Relaxed structures: FeSi2

In FeSi2, one Si atom in 16 (site 1 of 2) was replaced by Li, Cl or Cu. All runs used one cell of 24 atoms, in which the atoms and the lattice relaxed.

Li substituting for Si (site 1 of 2) in FeSi2 (Cmce), 1 in 16, spin-polarized, relaxed in r2SCAN:
24
Lattice="4.9162 -3.8742 -0.0353 4.9163 3.8742 0.0322 -0.0025 0.0675 7.79" pbc="T T T"
Fe 7.705 0.014 0.002
Fe 2.177 0.015 0.074
Si 3.668 1.773 0.42
Si 6.17 1.788 0.375
Fe 4.937 -2.381 1.454
Si 3.707 -0.366 1.735
Si 6.169 -0.319 1.756
Si 1.246 -0.362 2.14
Si 8.587 -0.336 2.124
Fe 4.893 1.497 2.457
Si 3.655 -2.138 3.473
Si 6.159 -2.094 3.483
Fe 2.887 0.018 3.826
Fe 7.029 0.029 3.898
Si 3.635 2.155 4.319
Si 6.155 2.164 4.301
Fe 4.869 -1.344 5.319
Li 1.236 0.397 5.587
Si 8.607 0.368 5.658
Si 6.161 0.429 6.049
Si 3.601 0.453 6.068
Fe 4.861 2.38 6.342
Si 3.656 -1.682 7.41
Si 6.194 -1.716 7.383

Li substituting for Si (site 1 of 2) in FeSi2 (Cmce), 1 in 16, spin-polarized, relaxed in PBEsol (doubtful):
24
Lattice="4.9043 -3.8614 -0.0179 4.9114 3.8703 0.0089 -0.0071 0.0269 7.7333" pbc="T T T"
Fe 2.175 0.023 0.076
Si 3.666 1.771 0.41
Si 6.17 1.782 0.359
Fe 4.918 -2.378 1.445
Si 6.158 -0.337 1.728
Si 3.7 -0.359 1.753
Si 1.239 -0.359 2.139
Si 8.575 -0.326 2.11
Fe 4.91 1.494 2.413
Si 3.65 -2.125 3.483
Si 6.152 -2.104 3.478
Fe 2.834 -0.014 3.821
Fe 7.008 0.022 3.855
Si 3.627 2.12 4.252
Si 6.153 2.155 4.27
Fe 4.859 -1.392 5.315
Li 1.219 0.371 5.56
Si 8.591 0.374 5.601
Si 3.607 0.39 5.992
Si 6.137 0.383 5.985
Fe 4.835 2.355 6.279
Si 3.647 -1.713 7.34
Si 6.175 -1.745 7.303
Fe 7.697 0.045 7.724

Cl substituting for Si (site 1 of 2) in FeSi2 (Cmce), 1 in 16, spin-polarized, relaxed in r2SCAN:
24
Lattice="4.9854 -3.9242 0.0394 4.96 3.8913 0.0696 0.0863 0.0302 7.7573" pbc="T T T"
Fe 2.214 0.019 0.076
Fe 7.792 0.01 0.085
Si 3.687 1.799 0.419
Si 6.241 1.763 0.456
Fe 4.976 -2.389 1.52
Si 3.717 -0.361 1.808
Si 6.233 -0.341 1.823
Si 1.251 -0.31 2.144
Si 8.684 -0.347 2.197
Fe 4.938 1.496 2.437
Si 6.249 -2.121 3.531
Si 3.751 -2.134 3.581
Fe 2.822 -0.013 3.913
Fe 7.149 -0.038 3.937
Si 6.247 2.011 4.196
Si 3.687 2.148 4.289
Fe 4.982 -1.386 5.415
Si 8.732 0.356 5.706
Cl 1.515 0.082 5.783
Si 3.919 0.409 6.049
Si 6.342 0.342 6.073
Fe 5.014 2.394 6.31
Si 3.811 -1.744 7.409
Si 6.343 -1.708 7.48

Cl substituting for Si (site 1 of 2) in FeSi2 (Cmce), 1 in 16, spin-polarized, relaxed in PBEsol:
24
Lattice="4.9629 -3.917 0.0401 4.939 3.8859 0.0704 0.0874 0.0303 7.7383" pbc="T T T"
Fe 2.197 0.026 0.067
Si 3.669 1.795 0.426
Si 6.215 1.763 0.456
Fe 4.956 -2.392 1.511
Si 3.704 -0.362 1.802
Si 6.205 -0.344 1.82
Si 1.248 -0.311 2.14
Si 8.649 -0.348 2.196
Fe 4.919 1.491 2.437
Si 6.227 -2.127 3.527
Si 3.732 -2.132 3.563
Fe 2.815 -0.019 3.907
Fe 7.114 -0.038 3.932
Si 6.221 2.019 4.203
Si 3.669 2.146 4.289
Fe 4.971 -1.389 5.397
Si 8.712 0.362 5.692
Cl 1.488 0.099 5.769
Si 3.893 0.41 6.033
Si 6.316 0.353 6.064
Fe 4.992 2.397 6.298
Si 3.791 -1.738 7.387
Si 6.318 -1.712 7.445
Fe 7.85 0.04 7.824

Cu substituting for Si (site 1 of 2) in FeSi2 (Cmce), 1 in 16, spin-polarized, relaxed in r2SCAN:
24
Lattice="4.9156 -3.8673 -0.0181 4.9144 3.8658 -0.0116 -0.0234 0.0065 7.8059" pbc="T T T"
Fe 2.167 -0.012 0.062
Si 3.65 1.736 0.429
Si 6.177 1.749 0.391
Fe 4.934 -2.385 1.455
Si 3.695 -0.36 1.762
Si 6.17 -0.355 1.751
Si 1.265 -0.357 2.134
Si 8.595 -0.347 2.101
Fe 4.922 1.493 2.435
Si 3.65 -2.134 3.466
Si 6.171 -2.131 3.507
Fe 2.859 -0.02 3.847
Fe 7.033 0.02 3.885
Si 3.635 2.113 4.26
Si 6.157 2.162 4.275
Fe 4.831 -1.379 5.32
Si 8.598 0.348 5.634
Cu 1.185 0.384 5.557
Si 3.536 0.379 6.046
Si 6.145 0.354 6.039
Fe 4.837 2.349 6.379
Si 6.157 -1.804 7.364
Si 3.629 -1.74 7.441
Fe 7.681 -0.003 7.775

Cu substituting for Si (site 1 of 2) in FeSi2 (Cmce), 1 in 16, spin-polarized, relaxed in PBEsol (doubtful):
24
Lattice="4.9017 -3.8545 -0.0194 4.9109 3.8661 -0.0148 -0.027 0.0046 7.7492" pbc="T T T"
Fe 2.16 0.001 0.069
Si 3.656 1.751 0.395
Si 6.163 1.76 0.353
Fe 4.916 -2.377 1.446
Si 3.696 -0.361 1.744
Si 6.156 -0.344 1.72
Si 1.244 -0.361 2.129
Si 8.573 -0.332 2.088
Fe 4.911 1.492 2.41
Si 3.635 -2.124 3.47
Si 6.137 -2.1 3.492
Fe 2.848 -0.011 3.814
Fe 7.007 0.031 3.847
Si 3.633 2.119 4.244
Si 6.144 2.166 4.268
Fe 4.826 -1.403 5.317
Cu 1.206 0.374 5.537
Si 8.588 0.363 5.595
Si 3.57 0.379 5.999
Si 6.114 0.358 5.98
Fe 4.822 2.332 6.294
Si 6.138 -1.786 7.298
Si 3.616 -1.737 7.358
Fe 7.668 0.005 7.714
